Computed properties of In2Ga2P3Sb (P3m1)

In2Ga2P3Sb was built from In2Ga2N3Sb (P3m1; itself made from InN by substitution) by replacing N by P.

Method
The geometry is from rev-vdW-DF2 (VASP, 520 eV cutoff) under symmetry constraints. Values from r2SCAN+rVV10 (VASP) follow a separate relaxation.

Computing times, on virtual CPUs of a shared server
Method | k-points | One run
rev-vdW-DF2 (VASP) | 11×11×2 | 2.6 min on 2 CPUs
r2SCAN+rVV10 (VASP) | 11×11×2 | 3.3 min on 16 CPUs
One run is the wall time to compute the 8-atom cell from scratch, at fixed geometry with those k-points, plus any analysis of its bands, orbitals and charges, which differs between methods.

An atom moved by 1.1 Å as the cell relaxed, so its bonds may not be those that it was built with. The cell's proportions changed by 34% as it relaxed. The density of states is a broadened average over interpolated bands, and can be 20% or more from the value at the Fermi level itself. The orbitals' densities at the program's own Fermi level add up to more than the rev-vdW-DF2 density of states. Two such values in three are over 10% too low, and some by half. The formation energy's elemental references include orthorhombic P.

Structure
Trigonal, P3m1 (No. 156), with a = 4.122 Å, c = 13.803 Å
P 1c (2/3, 1/3, 0.4274), 1b (1/3, 2/3, 0.2028), 1c (2/3, 1/3, 0.9503)
Ga 1c (2/3, 1/3, 0.2531), 1b (1/3, 2/3, 0.4743)
In 1b (1/3, 2/3, 0.0165), 1c (2/3, 1/3, 0.7667)
Sb 1b (1/3, 2/3, 0.6689)

Properties
Property | rev-vdW-DF2 | r2SCAN+rVV10
Formation energy (eV/atom) | −0.136 | n/a
Volume per atom (Å³) | 25.39 | 24.77
Density of states at E_F (states/eV per atom) | 0.11 | 0.10

It has no band gap in rev-vdW-DF2. With 15×15×3 k-points in place of 11×11×2, rev-vdW-DF2 gives a density of states at E_F of 0.14 states/eV per atom.